Crystal record: NaLi2Se9 (Imm2)

NaLi2Se9 was modelled from LiO3 (Imm2) by replacing 33.3% of the Li by Na in an ordered pattern, then replacing O by Se.

We optimised the atoms and lattice with plane-wave r2SCAN in our DFT code, keeping the symmetry. For comparison we relaxed it with the hybrid HSE06 (our DFT code) and PBEsol (our DFT code).

Computing times, on virtual CPUs of a shared AMD EPYC server
Method | k-points | One run
r2SCAN (our DFT code) | 6×6×6 | 3.8 min on 1 CPU
PBEsol (our DFT code) | 6×6×6 | 1.8 min on 1 CPU
LAK (VASP) | 6×6×6 | not given
HSE06 (our DFT code) | 6×6×6 | 1.9 min on 12 CPUs
HSEsol (our DFT code) | 6×6×6 | 1.9 min on 12 CPUs
One run is the wall time to compute the 12-atom cell from scratch, at fixed geometry with those k-points, plus any analysis of its bands, orbitals and charges, which differs between methods.

HSE06 tends to make a metal's bands too wide and its moments too large, so a GGA is often nearer to measurement. The density of states is a broadened average over interpolated bands, and can be 20% or more from the value at the Fermi level itself.

The crystal is orthorhombic (Imm2). Its primitive cell in extended XYZ format, in Å:
12
Lattice="0 7.2418 0 5.3848 -3.6209 -3.7888 -5.3848 -3.6209 -3.7888" pbc="T T T"
Na 0 0 -7.331
Li -1.781 3.621 -3.607
Li 1.781 3.621 -3.607
Se 0 0 -3.575
Se 3.573 0 -3.685
Se -3.573 0 -3.685
Se 0 1.854 -4.944
Se 3.506 1.808 -5.095
Se -3.506 1.808 -5.095
Se -3.506 -1.808 -5.095
Se 0 -1.854 -4.944
Se 3.506 -1.808 -5.095

Property | r2SCAN | HSE06 | PBEsol
Formation energy (eV/atom) | −0.450 | −0.386 | −0.384
Volume per atom (Å³) | 24.62 | 24.41 | 22.46
Bulk modulus (GPa) | n/a | n/a | 28
Density of states within 0.4 eV of E_F (states/eV per atom) | 0.28 | 0.23 | 0.26
Shear modulus (GPa) | n/a | n/a | 13
Debye temperature from elasticity (K) | n/a | n/a | 199

It has no band gap in r2SCAN, and the states at the Fermi level are mainly Se p. It has none in HSE06 or HSEsol either. SCAN+rVV10 in the program VASP has no result, as its relaxation didn't settle in 14 steps.

At 0 K, r2SCAN finds no imaginary vibration at the zone centre, though the machine-learned potential MACE-MPA-0 finds it unstable, with imaginary vibration at the zone centre (down to 32i cm⁻¹).